Relaxed structures: Ba

In pure Ba, a fraction x of the Ba atoms was replaced by Li. Every composition used one cell of 4 atoms, and the atoms and the lattice relaxed.

BaLi (Pm-3m), relaxed in PBEsol (VASP):
{"group": "Pm-3m", "cell": {"a": 4.328}, "sites": [["Ba", "1a", 0, 0, 0], ["Li", "1b", 0.5, 0.5, 0.5]]}

BaLi (Pm-3m), relaxed in PBE (GPAW):
{"group": "Pm-3m", "cell": {"a": 4.419}, "sites": [["Ba", "1a", 0, 0, 0], ["Li", "1b", 0.5, 0.5, 0.5]]}
